Relaxed structures: SrCa2WN4

One point defect at a time was put into SrCa2WN4: N vacancy (site 1 of 3); Sr vacancy; W vacancy. The perfect cell has 32 atoms. Its lattice was held, and the atoms relaxed.

SrCa2WN4 (Pmn21), relaxed in r2SCAN:
{"group": "Pmn2_1", "cell": {"a": 7.799, "b": 6.479, "c": 5.546}, "sites": [["Ca", "4b", 0.245, 0.6735, 0.4953], ["N", "2a", 0, 0.2027, 0.1358], ["N", "2a", 0, 0.8977, 0.532], ["N", "4b", 0.2031, 0.3174, 0.5691], ["Sr", "2a", 0, 0.8449, 0.0032], ["W", "2a", 0, 0.1851, 0.4683]]}

A neutral N vacancy (site 1 of 3) in SrCa2WN4 (Pmn21), 32-atom cell, spin-polarized, relaxed in r2SCAN:
31
Lattice="0 6.4789 5.5456 0 -6.4789 5.5456 7.7988 0 -5.5456" pbc="T T T"
N 5.482 -2.063 -0.339
N 3.89 0.662 -0.174
Ca 5.783 2.125 -0.028
Ca 5.828 -4.385 0.063
W 3.887 -1.199 0.176
N 3.874 -1.323 2.019
N 3.924 5.156 2.019
N 6.156 2.108 2.312
N 6.182 -4.469 2.414
N 1.617 2.01 2.414
N 0 -0.662 2.643
Sr 3.876 -5.496 2.762
Ca 5.848 -2.182 2.767
Sr 3.923 0.983 2.762
Ca 1.951 4.297 2.767
Ca 1.907 -2.103 2.854
Ca 5.891 4.376 2.854
W 0 1.2 2.964
N 0 -5.298 4.748
N 0 1.331 4.798
N 5.48 -2.046 5.112
N 2.319 4.432 5.112
N 2.317 -2.063 5.207
N 3.909 0.662 5.371
Sr 0 -0.991 5.503
Ca 2.015 2.125 5.517
Ca 1.971 -4.385 5.609
Sr 0 5.402 5.602
W 3.911 -1.199 5.722
N 1.643 2.108 7.858
W 0 1.556 8.509

A neutral N vacancy (site 1 of 3) in SrCa2WN4 (Pmn21), 32-atom cell, spin-polarized, relaxed in PBEsol:
31
Lattice="0 6.463 5.459 0 -6.463 5.459 7.7663 0 -5.459" pbc="T T T"
N 5.473 -2.064 -0.316
N 3.871 0.669 -0.172
Ca 5.812 -4.375 0.049
Ca 5.755 2.123 -0.044
W 3.869 -1.194 0.169
N 3.854 -1.307 2.013
N 3.912 5.156 2.013
N 6.12 2.109 2.281
N 6.144 -4.448 2.387
N 1.623 2.015 2.387
N 0 -0.666 2.609
Sr 3.86 -5.477 2.71
Ca 5.819 -2.174 2.707
Sr 3.907 0.986 2.71
Ca 1.947 4.289 2.707
Ca 1.898 -2.099 2.804
Ca 5.869 4.364 2.804
W 0 1.199 2.915
N 0 -5.313 4.677
N 0 1.322 4.75
N 5.47 -2.046 5.036
N 2.296 4.417 5.036
N 2.293 -2.064 5.143
N 3.895 0.669 5.287
Sr 0 -0.987 5.415
Ca 2.011 2.123 5.415
Ca 1.955 -4.375 5.508
Sr 0 5.378 5.511
W 3.897 -1.194 5.628
N 1.646 2.109 7.74
W 0 1.526 8.354

A neutral Sr vacancy in SrCa2WN4 (Pmn21), 32-atom cell, spin-polarized, relaxed in r2SCAN:
31
Lattice="0 6.4789 5.5456 0 -6.4789 5.5456 7.7988 0 -5.5456" pbc="T T T"
N 5.33 -2.123 -0.266
N 3.873 0.656 -0.194
Ca 5.822 -4.376 0.033
Ca 5.833 2.039 0.064
W 3.786 -1.204 0.195
N 3.753 -1.293 2.04
N 4.046 5.186 2.04
N 6.22 -4.394 2.387
N 0 -0.627 2.421
N 1.578 2.085 2.387
N 6.204 2.088 2.439
Ca 5.916 -2.038 2.546
Ca 1.883 4.441 2.546
Sr 3.908 -5.441 2.776
Sr 3.891 1.038 2.776
W 0 1.202 2.889
Ca 1.833 -2.067 3.005
Ca 5.966 4.412 3.005
N 0 1.225 4.733
N 0 -5.154 4.838
N 5.522 -2.103 5.038
N 2.276 4.376 5.038
N 2.468 -2.123 5.279
N 3.926 0.656 5.352
Sr 0 5.411 5.399
Ca 1.977 -4.376 5.579
Ca 1.966 2.039 5.61
W 4.013 -1.204 5.74
N 1.595 2.088 7.985
N 0 -0.627 8.316
W 0 1.221 8.543

A neutral Sr vacancy in SrCa2WN4 (Pmn21), 32-atom cell, spin-polarized, relaxed in PBEsol:
31
Lattice="0 6.463 5.459 0 -6.463 5.459 7.7663 0 -5.459" pbc="T T T"
N 5.321 -2.133 -0.238
N 3.867 0.66 -0.191
Ca 5.789 -4.375 0.026
Ca 5.818 2.053 0.033
W 3.769 -1.205 0.185
N 3.734 -1.281 2.032
N 4.033 5.182 2.032
N 6.176 -4.391 2.364
N 0 -0.644 2.367
N 1.59 2.072 2.364
N 6.169 2.097 2.403
Ca 5.883 -2.045 2.495
Ca 1.883 4.418 2.495
Sr 3.886 -5.427 2.72
Sr 3.88 1.036 2.72
W 0 1.182 2.856
Ca 1.813 -2.047 2.963
Ca 5.953 4.416 2.963
N 0 1.222 4.684
N 0 -5.153 4.774
N 5.514 -2.094 4.952
N 2.252 4.369 4.952
N 2.445 -2.133 5.221
N 3.899 0.66 5.268
Sr 0 5.402 5.325
Ca 1.977 -4.375 5.485
Ca 1.948 2.053 5.491
W 3.997 -1.205 5.644
N 1.597 2.097 7.862
N 0 -0.63 8.172
W 0 1.226 8.393

A neutral W vacancy in SrCa2WN4 (Pmn21), 32-atom cell, relaxed in r2SCAN:
31
Lattice="0 6.4789 5.5456 0 -6.4789 5.5456 7.7988 0 -5.5456" pbc="T T T"
N 6.62 2.123 -2.496
N 5.506 -2.022 -0.359
N 3.844 0.706 -0.138
Ca 5.819 2.124 -0.063
Ca 5.881 -4.297 0.074
W 3.918 -1.183 0.21
N 3.93 -1.307 2.051
N 3.868 5.172 2.051
N 6.182 1.831 2.26
N 0 -1.287 2.613
Ca 1.937 -2.326 2.726
Ca 5.862 4.153 2.726
Sr 3.988 -5.504 2.784
Sr 3.811 0.975 2.784
Ca 5.94 -2.019 2.862
Ca 1.858 4.46 2.862
N 1.179 2.123 3.049
N 0 1.999 3.607
N 0 -5.077 4.79
Sr 0 -0.785 4.929
N 5.443 -2.08 5.225
N 2.292 -2.022 5.187
N 2.356 4.399 5.225
N 3.955 0.706 5.408
Ca 1.98 2.124 5.482
Ca 1.918 -4.297 5.619
Sr 0 5.539 5.738
W 3.88 -1.183 5.756
N 1.617 1.831 7.806
N 0 -0.718 8.311
W 0 1.125 8.489

A neutral W vacancy in SrCa2WN4 (Pmn21), 32-atom cell, relaxed in PBEsol:
31
Lattice="0 6.463 5.459 0 -6.463 5.459 7.7663 0 -5.459" pbc="T T T"
N 6.588 2.142 -2.524
N 5.496 -2.057 -0.271
N 3.848 0.705 -0.143
Ca 5.804 2.133 -0.087
Ca 5.875 -4.331 0.096
W 3.893 -1.182 0.211
N 3.875 -1.272 2.053
N 3.891 5.191 2.053
N 6.149 1.857 2.225
N 0 -1.273 2.631
Sr 3.957 -5.464 2.733
Ca 1.923 -2.31 2.735
Sr 3.809 0.999 2.733
Ca 5.844 4.153 2.735
Ca 5.906 -2.001 2.759
Ca 1.86 4.462 2.759
N 1.179 2.142 2.935
N 0 2.023 3.486
N 0 -5.144 4.724
Sr 0 -0.832 4.987
N 5.436 -2.072 5.123
N 2.33 4.391 5.123
N 2.27 -2.057 5.188
N 3.919 0.705 5.316
Ca 1.962 2.133 5.372
Ca 1.891 -4.331 5.555
W 3.874 -1.182 5.67
Sr 0 5.48 5.668
N 1.618 1.857 7.684
N 0 -0.715 8.037
W 0 1.118 8.326
